Crystal record: Co4Ni (Immm)

The starting structure is that of Co (Fm-3m), with 1/5 of the Co replaced by Ni in one ordered arrangement.

Structure relaxed by PBEsol in the program VASP. Also run on that structure: r2SCAN (VASP) and GAM (VASP). Relaxed separately: the machine-learned potential SevenNet-0.

Computing times, on virtual CPUs of a shared AMD EPYC server
Method | k-points | One run
PBEsol (VASP) | 16×16×16 | not given
GAM (VASP) | 16×16×16 | not given
r2SCAN (VASP) | 16×16×16 | not given
SevenNet-0 | n/a | under 1 s on 1 CPU
PBEsol+DMFT (w2dynamics) | 14×14×14 | 15 min on 16 CPUs
One run is the wall time to compute the 5-atom cell from scratch, at fixed geometry with those k-points, plus any analysis of its bands, orbitals and charges, which differs between methods. DMFT's k-points and times are for primitive cells, which can have fewer atoms, and one run covers its bands and all the iterations of its loop.

GAM is a nonseparable gradient functional of the Minnesota family, made for molecules, including those with transition metals. The density of states is a broadened average over interpolated bands, and can be 20% or more from the value at the Fermi level itself. Bulk Co4Ni was computed with parallel spins. At its relaxed geometry under PBEsol, one antiparallel start ends about 155 meV per magnetic atom higher, and no other order was tried.

The crystal is orthorhombic (Immm). Its primitive cell in extended XYZ format, in Å:
5
Lattice="-2.4362 0 0 0 3.4848 0 1.2181 -1.7424 -6.1015" pbc="T T T"
Co -1.218 1.742 -2.438
Co 0 0 -1.238
Co -1.218 1.742 -4.863
Co 0 0 -3.664
Ni -1.218 1.742 0

At 0 K, SevenNet-0 finds no imaginary vibration in a supercell of 80 atoms.

Property | Method and value
Formation energy (eV/atom) | PBEsol gives 0.012, SevenNet-0 gives 0.005
Spin moment per atom (μB) | PBEsol gives 1.41, r2SCAN gives 1.58, GAM gives 1.54
Volume per atom (Å³) | PBEsol gives 10.36, SevenNet-0 gives 10.87
Bulk modulus (GPa) | SevenNet-0 gives 146
Density of states at E_F (states/eV per atom) | PBEsol gives 1.10, r2SCAN gives 0.86, GAM gives 1.11

It has no band gap in PBEsol, and the states at the Fermi level are mainly Co d. The force field MEAM disagrees on the bulk modulus, giving 201 GPa. Dynamical mean-field theory (PBEsol+DMFT in w2dynamics; U = 7.3 eV and J = 0.88 eV on Co d; U = 8.5 eV and J = 0.93 eV on Ni d) describes the paramagnet at 600 K. Such results depend on U and J. The paramagnet is a Fermi liquid. It has a mass enhancement of 2.2 and unscreened d moments of up to 0.8 μB.